Relaxed structures: Sb4SeTe5

The amount of Si in Sb4SeTe5 was varied, by putting it in place of one Sb atom (next to 2 Se and 4 Te) in cells of 20 and 10 atoms. In each cell the atoms and the lattice relaxed.

Sb4SeTe5 (C2/m), relaxed in rev-vdW-DF2 (VASP):
{"group": "C2/m", "cell": {"a": 20.27, "b": 4.272, "c": 7.392, "beta": 96.95}, "sites": [["Sb", "4i", 0.0918, 0.5, 0.1885], ["Sb", "4i", 0.0958, 0, 0.7048], ["Se", "2a", 0, 0, 0], ["Te", "2d", 0, 0.5, 0.5], ["Te", "4i", 0.1771, 0, 0.3901], ["Te", "4i", 0.1836, 0.5, 0.8944]]}

Si substituting for Sb (next to 2 Se and 4 Te) in Sb4SeTe5 (C2/m), 12.5% Si, relaxed in rev-vdW-DF2 (VASP):
20
Lattice="-0.8603 -4.2374 7.2181 0.8386 -4.1914 -7.1938 10.2183 2.1337 -0.0322" pbc="T T T"
Sb 8.878 -2.082 -5.099
Te 4.11 -4.218 -4.408
Te 0.442 -2.093 -3.592
Te 10.568 -4.177 -3.517
Te 6.962 -2.185 -2.761
Sb 2.219 -4.196 -2.113
Si 8.354 -4.184 -1.439
Sb 8.506 0.021 -1.372
Te 3.862 -6.306 -0.746
Te 3.808 -2.098 -0.707
Se 10.172 -6.28 -0.021
Se 10.183 -2.101 -0.042
Te 6.484 -4.198 0.611
Te 6.382 0.014 0.747
Sb 1.727 -6.317 1.379
Sb 1.512 -2.107 1.356
Sb 8.029 -2.085 2.097
Te 3.294 -4.197 2.796
Te 6.13 -1.992 4.439
Sb 1.402 -4.229 5.085

Si substituting for Sb (next to 2 Se and 4 Te) in Sb4SeTe5 (C2/m), 25% Si, relaxed in rev-vdW-DF2 (VASP) (doubtful):
10
Lattice="0 4.1428 0 -0.8267 0 7.141 10.2141 -2.0714 0.0061" pbc="T T T"
Te 6.505 0 0.594
Sb 1.564 2.071 1.347
Sb 8.059 2.071 2.083
Te 3.285 0 2.762
Te 9.746 0 3.686
Te 6.233 2.071 4.492
Sb 1.428 0 5.051
Si 7.593 0 5.759
Te 3.026 2.071 6.463
Se 9.299 2.071 7.075
